Relaxed structures: PbS

The amount of Ir in PbS was varied, by putting it in place of one Pb atom in cells of 32, 16 and 8 atoms. In each cell the atoms and the lattice relaxed.

Ir substituting for Pb in PbS (Fm-3m), 6.25% Ir, spin-polarized, relaxed in r2SCAN+rVV10 (VASP):
{"group": "Im-3m", "cell": {"a": 11.783}, "sites": [["Ir", "2a", 0, 0, 0], ["Pb", "6b", 0, 0, 0.5], ["Pb", "24h", 0, 0.2471, 0.2471], ["S", "8c", 0.25, 0.25, 0.25], ["S", "12d", 0, 0.25, 0.5], ["S", "12e", 0, 0, 0.211]]}

Ir substituting for Pb in PbS (Fm-3m), 6.25% Ir, spin-polarized, relaxed in rev-vdW-DF2 (VASP):
{"group": "Im-3m", "cell": {"a": 11.819}, "sites": [["Ir", "2a", 0, 0, 0], ["Pb", "6b", 0, 0, 0.5], ["Pb", "24h", 0, 0.2473, 0.2473], ["S", "8c", 0.25, 0.25, 0.25], ["S", "12d", 0, 0.25, 0.5], ["S", "12e", 0, 0, 0.2096]]}

Ir substituting for Pb in PbS (Fm-3m), 6.25% Ir, spin-polarized, relaxed in SCAN+rVV10 (VASP):
{"group": "Im-3m", "cell": {"a": 11.764}, "sites": [["Ir", "2a", 0, 0, 0], ["Pb", "6b", 0, 0, 0.5], ["Pb", "24h", 0, 0.2471, 0.2471], ["S", "8c", 0.25, 0.25, 0.25], ["S", "12d", 0, 0.25, 0.5], ["S", "12e", 0, 0, 0.2085]]}

Ir substituting for Pb in PbS (Fm-3m), 6.25% Ir, spin-polarized, relaxed in LDA (SIESTA):
{"group": "Im-3m", "cell": {"a": 11.662}, "sites": [["Ir", "2a", 0, 0, 0], ["Pb", "6b", 0, 0, 0.5], ["Pb", "24h", 0, 0.2474, 0.2474], ["S", "8c", 0.25, 0.25, 0.25], ["S", "12d", 0, 0.25, 0.5], ["S", "12e", 0, 0, 0.2084]]}

Ir substituting for Pb in PbS (Fm-3m), 12.5% Ir, relaxed in r2SCAN+rVV10 (VASP):
{"group": "R3m", "cell": {"a": 8.257, "c": 20.152}, "sites": [["Ir", "3a", 0, 0, 0.9989], ["Pb", "3a", 0, 0, 0.4803], ["Pb", "9b", 0.0031, 0.5016, 0.4978], ["Pb", "9b", 0.1696, 0.3392, 0.3267], ["S", "3a", 0, 0, 0.2473], ["S", "3a", 0, 0, 0.7473], ["S", "9b", 0.0207, 0.5103, 0.7407], ["S", "9b", 0.1983, 0.3967, 0.5966]]}

Ir substituting for Pb in PbS (Fm-3m), 12.5% Ir, relaxed in rev-vdW-DF2 (VASP):
{"group": "R3m", "cell": {"a": 8.272, "c": 20.215}, "sites": [["Ir", "3a", 0, 0, 0.9963], ["Pb", "3a", 0, 0, 0.5162], ["Pb", "9b", 0.0053, 0.5026, 0.0022], ["Pb", "9b", 0.1682, 0.3365, 0.8313], ["S", "3a", 0, 0, 0.2489], ["S", "3a", 0, 0, 0.749], ["S", "9b", 0.0622, 0.5311, 0.7325], ["S", "9b", 0.1809, 0.3617, 0.5896]]}

Ir substituting for Pb in PbS (Fm-3m), 12.5% Ir, relaxed in SCAN+rVV10 (VASP):
{"group": "R3m", "cell": {"a": 8.249, "c": 20.137}, "sites": [["Ir", "3a", 0, 0, 0.248], ["Pb", "3a", 0, 0, 0.7685], ["Pb", "9b", 0.0062, 0.5031, 0.2541], ["Pb", "9b", 0.1686, 0.3372, 0.0824], ["S", "3a", 0, 0, 0.4993], ["S", "3a", 0, 0, 0.9994], ["S", "9b", 0.067, 0.5335, 0.9823], ["S", "9b", 0.1778, 0.3556, 0.8398]]}

Ir substituting for Pb in PbS (Fm-3m), 12.5% Ir, relaxed in LDA (SIESTA):
{"group": "R3m", "cell": {"a": 8.144, "c": 19.945}, "sites": [["Ir", "3a", 0, 0, 0.0034], ["Pb", "3a", 0, 0, 0.4877], ["Pb", "9b", 0.0017, 0.5009, 0.5021], ["Pb", "9b", 0.169, 0.338, 0.3323], ["S", "3a", 0, 0, 0.2518], ["S", "3a", 0, 0, 0.7518], ["S", "9b", 0.0385, 0.5192, 0.7417], ["S", "9b", 0.1964, 0.3927, 0.6]]}

Ir substituting for Pb in PbS (Fm-3m), 25% Ir, relaxed in r2SCAN+rVV10 (VASP):
{"group": "R3m", "cell": {"a": 8.87, "c": 8.303}, "sites": [["Ir", "3a", 0, 0, 0.7523], ["Pb", "9b", 0.1848, 0.3697, 0.1276], ["S", "3a", 0, 0, 0.2579], ["S", "9b", 0.2048, 0.4097, 0.5449]]}

Ir substituting for Pb in PbS (Fm-3m), 25% Ir, relaxed in rev-vdW-DF2 (VASP):
{"group": "R3m", "cell": {"a": 8.893, "c": 8.292}, "sites": [["Ir", "3a", 0, 0, 0.2499], ["Pb", "9b", 0.1857, 0.3715, 0.629], ["S", "3a", 0, 0, 0.7547], ["S", "9b", 0.2054, 0.4108, 0.0468]]}

Ir substituting for Pb in PbS (Fm-3m), 25% Ir, relaxed in LDA (ABINIT):
{"group": "R3m", "cell": {"a": 8.752, "c": 8.001}, "sites": [["Ir", "3a", 0, 0, 0.2466], ["Pb", "9b", 0.1875, 0.3751, 0.6318], ["S", "3a", 0, 0, 0.7506], ["S", "9b", 0.2056, 0.4113, 0.0465]]}

Ir substituting for Pb in PbS (Fm-3m), 25% Ir, relaxed in SCAN+rVV10 (VASP):
{"group": "R3m", "cell": {"a": 8.9, "c": 8.267}, "sites": [["Ir", "3a", 0, 0, 0.7521], ["Pb", "9b", 0.1879, 0.3758, 0.1295], ["S", "3a", 0, 0, 0.2589], ["S", "9b", 0.2064, 0.4128, 0.5428]]}
